Relaxed structures: Al2NP

In Al2NP, one P atom in 7 was replaced by C or Se. All runs used one cell of 28 atoms, in which the atoms and the lattice relaxed.

C substituting for P in Al2NP (R3m), 1 in 7, spin-polarized, relaxed in PBEsol (VASP):
{"group": "R3", "cell": {"a": 8.966, "c": 17.24}, "sites": [["Al", "3a", 0, 0, 0.0086], ["Al", "3a", 0, 0, 0.5154], ["Al", "9b", 0.0409, 0.8329, 0.1758], ["Al", "9b", 0.0443, 0.8058, 0.6515], ["Al", "9b", 0.1424, 0.4301, 0.9869], ["Al", "9b", 0.1462, 0.4344, 0.5194], ["C", "3a", 0, 0, 0.1248], ["N", "3a", 0, 0, 0.6242], ["N", "9b", 0.0456, 0.8124, 0.2876], ["N", "9b", 0.1445, 0.4298, 0.6285], ["P", "9b", 0.0456, 0.8049, 0.7872], ["P", "9b", 0.1397, 0.4242, 0.1221]]}

Se substituting for P in Al2NP (R3m), 1 in 7, relaxed in PBEsol (VASP):
{"group": "R3", "cell": {"a": 9.132, "c": 17.514}, "sites": [["Al", "3a", 0, 0, 0.0199], ["Al", "3a", 0, 0, 0.4835], ["Al", "9b", 0.0484, 0.2384, 0.6796], ["Al", "9b", 0.05, 0.2398, 0.1505], ["Al", "9b", 0.1334, 0.7168, 0.4823], ["Al", "9b", 0.1438, 0.7146, 0.0123], ["N", "3a", 0, 0, 0.3747], ["N", "9b", 0.0474, 0.2368, 0.0416], ["N", "9b", 0.1439, 0.7147, 0.3749], ["P", "9b", 0.0468, 0.2376, 0.5452], ["P", "9b", 0.1456, 0.7168, 0.8781], ["Se", "3a", 0, 0, 0.8787]]}
